Relaxed structures: Ge3N4

One point defect at a time was put into Ge3N4: N vacancy; Ge vacancy; N interstitial. The perfect cell has 28 atoms. Its lattice was held, and the atoms relaxed.

A neutral N interstitial in Ge3N4 (I-43d), 28-atom cell, spin-polarized, relaxed in PBE (GPAW):
29
Lattice="-6.8972 0 0 0 -6.8972 0 0 0 6.8972" pbc="T T T"
Ge -1.762 -2.643 0.003
N -6.744 -6.674 0.092
N -0.2 -3.655 0.105
Ge -3.489 -5.203 0.858
N -5.414 -1.916 1.282
N -1.836 -1.585 1.556
Ge -6.141 -3.601 1.684
Ge -0.838 -0.013 1.665
N -1.888 -5.362 1.826
N -5.006 -5.042 1.907
N -4.786 -1.193 2.171
Ge -3.166 -1.661 2.874
N -0.213 -3.354 3.256
N -6.849 -0.131 3.327
Ge -5.106 -6.229 3.359
Ge -1.739 -4.428 3.435
N -3.236 -3.345 3.622
N -3.392 -0.035 3.749
Ge -0.045 -1.779 4.239
N -5.318 -5.079 4.922
N -1.564 -5.289 5.067
Ge -4.323 -3.521 5.129
N -5.328 -1.918 5.163
Ge -2.489 -6.868 5.314
N -1.542 -1.587 5.366
Ge -6.861 -5.146 5.948
Ge -5.26 -0.826 6.658
N -3.639 -6.784 6.764
N -3.38 -3.596 6.766
